Relaxed structures: Mo3Al

In Mo3Al, every Al atom was replaced by Ti or Pt. Each began in the structure of Mo3Al, and the atoms and the lattice relaxed within its symmetry.

Mo3Ti (Pm-3n), relaxed in PBE (VASP):
{"group": "Pm-3n", "cell": {"a": 5.043}, "sites": [["Mo", "6c", 0, 0.5, 0.25], ["Ti", "2a", 0, 0, 0]]}
